Crystal record: KRb3Pt2H4 (P-4m2)

KRb3Pt2H4 was built from Rb2PtH2 (I4/mmm) by replacing 25% of the Rb by K in an ordered pattern.

We optimised the atoms and lattice with plane-wave HSE06 in our DFT code, keeping the symmetry. For comparison we relaxed it with r2SCAN (our DFT code) and the machine-learned potential SevenNet-0+D3(BJ).

Computing times, on virtual CPUs of a shared AMD EPYC server
Method | k-points | One run
HSE06 (our DFT code) | 5×5×4 | 37 s on 4 CPUs
r2SCAN (our DFT code) | 5×5×4 | 39 s on 1 CPU
r2SCAN+rVV10 (VASP) | 5×5×4 | not given
mBEEF (VASP) | 5×5×4 | not given
SCAN0 (VASP) | 3×3×2 | not given
SevenNet-0+D3(BJ) | n/a | under 1 s on 1 CPU
One run is the wall time to compute the 10-atom cell from scratch, at fixed geometry with those k-points, plus any analysis of its bands, orbitals and charges, which differs between methods. Semilocal runs correct the energies, forces and stresses of SCAN0 (VASP) for a coarse k-mesh, and a single run's time leaves them out.

Spin-orbit coupling is left out of the properties listed below, though the crystal holds Pt.

The crystal is tetragonal (P-4m2). Its primitive cell in POSCAR format:
KRb3Pt2H4
1.0
0 5.7222 0
5.7222 0 0
0 0 -8.2491
H K Rb Pt
4 1 3 2
Direct
0 0 0.793
0.5 0.5 0.3047
0 0 0.1953
0.5 0.5 0.707
0.5 0 0.75
0 0.5 0.25
0 0.5 0.75
0.5 0 0.25
0 0 0.9941
0.5 0.5 0.5059

Band gap (eV): HSE06 gives 2.78, r2SCAN gives 2.11
Formation energy (eV/atom): HSE06 gives −0.374, r2SCAN gives −0.382, SevenNet-0+D3(BJ) gives −0.287
Volume per atom (Å³): HSE06 gives 27.01, r2SCAN gives 26.05, SevenNet-0+D3(BJ) gives 25.54
Bulk modulus (GPa): SevenNet-0+D3(BJ) gives 14
Harmonic-mean electron mass (m_e): r2SCAN gives 0.723
Shear modulus (GPa): SevenNet-0+D3(BJ) gives 5

In HSE06 the gap is direct in this ordered cell. SCAN0 typically makes a semiconductor's gap 0.7 eV too wide. The hybrid SCAN0 in the program VASP disagrees on the band gap, giving 3.66 eV.

At 0 K, HSE06 finds no imaginary vibration at the zone centre. Its HSE06 energy of mixing from Rb2PtH2 and K2PtH2 in the I4/mmm structure is +3 meV/atom.